Relaxed structures: GePbCSn

Films of GePbCSn with (11-20) faces were cut to different thicknesses. Each has the bulk's composition, and bare surfaces. Indices refer to the conventional cell of the ordered crystal (P3m1). The in-plane lattice was held at the bulk's, and all atoms relaxed.

GePbCSn (P3m1), relaxed in PBEsol (Quantum ESPRESSO):
{"group": "P3m1", "cell": {"a": 3.991, "c": 6.741}, "sites": [["C", "1a", 0, 0, 0.3671], ["Ge", "1c", "2/3", "1/3", 0.8735], ["Pb", "1c", "2/3", "1/3", 0.4675], ["Sn", "1a", 0, 0, 0.0419]]}

The (11-20) surface of GePbCSn (P3m1), 4.0 Å film, relaxed in PBEsol (Quantum ESPRESSO):
8
Lattice="6.7448 0 0 0 6.9149 0 0 0 15.0204" pbc="T T F"
Ge 0.875 0.763 5.878
Pb 3.317 0.835 7.059
C 4.465 2.685 7.088
Sn 6.518 2.631 7.355
Sn 6.518 6.089 7.666
C 4.465 6.143 7.932
Pb 3.317 4.293 7.962
Ge 0.875 4.22 9.143

The (11-20) surface of GePbCSn (P3m1), 6.1 Å film, relaxed in PBEsol (Quantum ESPRESSO):
12
Lattice="6.7448 0 0 0 6.9149 0 0 0 17.0409" pbc="T T F"
Sn 5.993 5.569 6.163
Pb 3.823 1.201 6.555
Ge 1.032 0.626 7.195
C 4.622 6.132 7.859
C 4.335 2.349 8.52
Sn 6.468 2.652 8.52
Pb 3.122 4.18 8.52
Ge 0.66 5.254 8.52
C 4.622 6.132 9.182
Ge 1.032 0.626 9.846
Pb 3.823 1.201 10.486
Sn 5.993 5.569 10.878

The (11-20) surface of GePbCSn (P3m1), 8.1 Å film, relaxed in PBEsol (Quantum ESPRESSO):
16
Lattice="6.7448 0 0 0 6.9149 0 0 0 19.0613" pbc="T T F"
Ge 0.753 1.405 5.807
Sn 6.506 6.085 6.853
Pb 3.216 0.884 6.996
C 4.446 5.964 7.094
Sn 6.537 2.113 8.272
C 4.339 2.232 8.462
Ge 0.882 4.494 8.612
Pb 3.673 4.483 8.601
Ge 0.882 1.036 10.449
Pb 3.673 1.025 10.46
C 4.339 5.689 10.6
Sn 6.537 5.571 10.79
C 4.446 2.507 11.967
Pb 3.216 4.341 12.065
Sn 6.506 2.627 12.209
Ge 0.753 4.862 13.255
